Relaxed structures: CuCo2Al3

Shear strain was applied to CuCo2Al3 between [100] and [001]. The strain is the decrease of the right angle between them, in hundredths of a radian. Indices refer to the conventional cell of the ordered crystal (I4/mmm). On the cubic axes of the simpler crystal in which Cu and Co aren't told apart, [001] is of the type <100> and [100] is of the type <110>. Only the atoms relaxed in the strained cells.

CuCo2Al3 (I4/mmm), relaxed in HISS:
{"group": "I4/mmm", "cell": {"a": 3.977, "c": 17.515}, "sites": [["Al", "4c", 0, 0.5, 0], ["Al", "8g", 0, 0.5, 0.1698], ["Co", "4e", 0, 0, 0.2524], ["Co", "4e", 0, 0, 0.4174], ["Cu", "4e", 0, 0, 0.0881]]}

CuCo2Al3 (I4/mmm), +2.25% shear strain between [100] and [001], relaxed in r2SCAN:
{"group": "C2/m", "cell": {"a": 17.886, "b": 4.016, "c": 4.017, "beta": 101.69}, "sites": [["Al", "2b", 0, 0.5, 0], ["Al", "2c", 0, 0, 0.5], ["Al", "4i", 0.1695, 0, 0.6694], ["Al", "4i", 0.1695, 0.5, 0.1711], ["Co", "4i", 0.0828, 0.5, 0.5831], ["Co", "4i", 0.2475, 0.5, 0.7476], ["Cu", "4i", 0.0876, 0, 0.0886]]}

CuCo2Al3 (I4/mmm), +2.25% shear strain between [100] and [001], relaxed in PBEsol:
{"group": "C2/m", "cell": {"a": 17.912, "b": 4.011, "c": 4.011, "beta": 101.65}, "sites": [["Al", "2b", 0, 0.5, 0], ["Al", "2c", 0, 0, 0.5], ["Al", "4i", 0.1697, 0, 0.6697], ["Al", "4i", 0.1697, 0.5, 0.1714], ["Co", "4i", 0.0828, 0.5, 0.5831], ["Co", "4i", 0.2475, 0.5, 0.7476], ["Cu", "4i", 0.0876, 0, 0.0886]]}

CuCo2Al3 (I4/mmm), +2.25% shear strain between [100] and [001], relaxed in HSE06:
{"group": "C2/m", "cell": {"a": 17.966, "b": 3.998, "c": 3.998, "beta": 101.56}, "sites": [["Al", "2b", 0, 0.5, 0], ["Al", "2c", 0, 0, 0.5], ["Al", "4i", 0.1696, 0, 0.6693], ["Al", "4i", 0.1697, 0.5, 0.1716], ["Co", "4i", 0.0828, 0.5, 0.5832], ["Co", "4i", 0.2475, 0.5, 0.7476], ["Cu", "4i", 0.0881, 0, 0.089]]}

CuCo2Al3 (I4/mmm), +2.25% shear strain between [100] and [001], relaxed in HISS:
{"group": "C2/m", "cell": {"a": 17.868, "b": 3.977, "c": 3.978, "beta": 101.57}, "sites": [["Al", "2b", 0, 0.5, 0], ["Al", "2c", 0, 0, 0.5], ["Al", "4i", 0.1697, 0, 0.6695], ["Al", "4i", 0.1698, 0.5, 0.1718], ["Co", "4i", 0.0825, 0.5, 0.5828], ["Co", "4i", 0.2476, 0.5, 0.7477], ["Cu", "4i", 0.0881, 0, 0.089]]}

CuCo2Al3 (I4/mmm), +4.5% shear strain between [100] and [001], relaxed in r2SCAN:
{"group": "C2/m", "cell": {"a": 17.801, "b": 4.016, "c": 4.017, "beta": 100.45}, "sites": [["Al", "2b", 0, 0.5, 0], ["Al", "2c", 0, 0, 0.5], ["Al", "4i", 0.1694, 0, 0.6692], ["Al", "4i", 0.1696, 0.5, 0.1728], ["Co", "4i", 0.0828, 0.5, 0.5834], ["Co", "4i", 0.2475, 0.5, 0.7476], ["Cu", "4i", 0.0877, 0, 0.0897]]}

CuCo2Al3 (I4/mmm), +4.5% shear strain between [100] and [001], relaxed in PBEsol:
{"group": "C2/m", "cell": {"a": 17.827, "b": 4.011, "c": 4.012, "beta": 100.41}, "sites": [["Al", "2b", 0, 0.5, 0], ["Al", "2c", 0, 0, 0.5], ["Al", "4i", 0.1697, 0, 0.6698], ["Al", "4i", 0.1698, 0.5, 0.1732], ["Co", "4i", 0.0828, 0.5, 0.5833], ["Co", "4i", 0.2475, 0.5, 0.7476], ["Cu", "4i", 0.0876, 0, 0.0898]]}

CuCo2Al3 (I4/mmm), +4.5% shear strain between [100] and [001], relaxed in HSE06:
{"group": "C2/m", "cell": {"a": 17.881, "b": 3.998, "c": 3.999, "beta": 100.33}, "sites": [["Al", "2b", 0, 0.5, 0], ["Al", "2c", 0, 0, 0.5], ["Al", "4i", 0.1696, 0, 0.669], ["Al", "4i", 0.1697, 0.5, 0.1736], ["Co", "4i", 0.0827, 0.5, 0.5836], ["Co", "4i", 0.2475, 0.5, 0.7477], ["Cu", "4i", 0.0882, 0, 0.0902]]}

CuCo2Al3 (I4/mmm), +4.5% shear strain between [100] and [001], relaxed in HISS:
{"group": "C2/m", "cell": {"a": 17.783, "b": 3.977, "c": 3.978, "beta": 100.34}, "sites": [["Al", "2b", 0, 0.5, 0], ["Al", "2c", 0, 0, 0.5], ["Al", "4i", 0.1697, 0, 0.6691], ["Al", "4i", 0.1699, 0.5, 0.1739], ["Co", "4i", 0.0825, 0.5, 0.583], ["Co", "4i", 0.2475, 0.5, 0.7478], ["Cu", "4i", 0.0882, 0, 0.0901]]}

CuCo2Al3 (I4/mmm), +6.75% shear strain between [100] and [001], relaxed in r2SCAN:
{"group": "C2/m", "cell": {"a": 17.718, "b": 4.016, "c": 4.019, "beta": 99.21}, "sites": [["Al", "2b", 0, 0.5, 0], ["Al", "2c", 0, 0, 0.5], ["Al", "4i", 0.1694, 0, 0.6691], ["Al", "4i", 0.1697, 0.5, 0.1745], ["Co", "4i", 0.0828, 0.5, 0.5837], ["Co", "4i", 0.2475, 0.5, 0.7476], ["Cu", "4i", 0.0878, 0, 0.091]]}

CuCo2Al3 (I4/mmm), +6.75% shear strain between [100] and [001], relaxed in PBEsol:
{"group": "C2/m", "cell": {"a": 17.744, "b": 4.011, "c": 4.013, "beta": 99.18}, "sites": [["Al", "2b", 0, 0.5, 0], ["Al", "2c", 0, 0, 0.5], ["Al", "4i", 0.1696, 0, 0.6697], ["Al", "4i", 0.1699, 0.5, 0.1749], ["Co", "4i", 0.0828, 0.5, 0.5834], ["Co", "4i", 0.2475, 0.5, 0.7475], ["Cu", "4i", 0.0878, 0, 0.0911]]}

CuCo2Al3 (I4/mmm), +6.75% shear strain between [100] and [001], relaxed in HSE06:
{"group": "C2/m", "cell": {"a": 17.798, "b": 3.998, "c": 4.0, "beta": 99.09}, "sites": [["Al", "2b", 0, 0.5, 0], ["Al", "2c", 0, 0, 0.5], ["Al", "4i", 0.1695, 0, 0.6686], ["Al", "4i", 0.1699, 0.5, 0.1758], ["Co", "4i", 0.0827, 0.5, 0.5839], ["Co", "4i", 0.2474, 0.5, 0.7478], ["Cu", "4i", 0.0884, 0, 0.0915]]}

CuCo2Al3 (I4/mmm), +6.75% shear strain between [100] and [001], relaxed in HISS:
{"group": "C2/m", "cell": {"a": 17.701, "b": 3.977, "c": 3.98, "beta": 99.1}, "sites": [["Al", "2b", 0, 0.5, 0], ["Al", "2c", 0, 0, 0.5], ["Al", "4i", 0.1696, 0, 0.6687], ["Al", "4i", 0.17, 0.5, 0.1761], ["Co", "4i", 0.0825, 0.5, 0.5831], ["Co", "4i", 0.2475, 0.5, 0.7479], ["Cu", "4i", 0.0884, 0, 0.0913]]}
